Monoclinic Ag2CdGeS3Te from first principles

Ag2CdGeS3Te was modelled from Cu2CdGeS3Te (Cm) by replacing Cu by Ag, then rearranging the Ag and Cd atoms into a pattern of space group Pc.

How was it computed?
Structure relaxed by HSE06 in the program VASP. Relaxed separately: r2SCAN (VASP).

Computing times, on virtual CPUs of a shared Intel Xeon server
Method | k-points | One run
HSE06 (VASP) | 2×2×2 | 9.3 min on 16 CPUs
r2SCAN (VASP) | 4×4×4 | 3.4 min on 16 CPUs
One run is the wall time to compute the 16-atom cell from scratch, at fixed geometry with those k-points, plus any analysis of its bands, orbitals and charges, which differs between methods. Semilocal runs correct the energies, forces and stresses of HSE06 (VASP) for a coarse k-mesh, and a single run's time leaves them out.

Spin-orbit coupling is left out of the properties listed below, though the crystal holds Te. The formation energy's elemental references include the S8 molecule. The HSE06 k-mesh is coarse, which can put its gap about 0.1 eV off.

Where are the atoms?
The crystal is monoclinic (Pc). Its primitive cell in POSCAR format:
Ag2CdGeS3Te
1.0
-4.0965 0 5.6497
4.402 0 5.6579
0 8.4674 0
S Ag Cd Ge Te
6 4 2 2 2
Direct
0.8334 0.8659 0.0031
0.3334 0.3659 0.4969
0.8797 0.3677 0.2708
0.3783 0.8606 0.7926
0.8783 0.3606 0.7074
0.3797 0.8677 0.2292
0.5047 0.5031 0.7212
0.0047 0.0031 0.7788
0.9694 0.4968 0.973
0.4694 0.9968 0.527
0.9942 0.9926 0.2357
0.4942 0.4926 0.2643
0.5 0.9666 0.0037
0 0.4666 0.4963
0.3822 0.3392 0.9894
0.8822 0.8392 0.5106

What is known of its stability?
At 0 K, the machine-learned potential PET-OMAD-S finds no imaginary vibration in a supercell of 32 atoms.

What does the calculation predict?
Property | HSE06 | r2SCAN
Band gap (eV) | 1.54 | 0.95
Formation energy (eV/atom) | −0.369 | −0.364
Volume per atom (Å³) | 25.43 | 24.93

In HSE06 the gap is direct in this ordered cell; the valence edge is mainly S p and Ag d. vdW-DF2 typically makes a semiconductor's gap 1.0 eV too narrow. VdW-DF2 in the program VASP disagrees on the band gap, giving 0.40 eV. Local-orbital optB88-vdW in the program SIESTA disagrees on the band gap, giving 0.50 eV.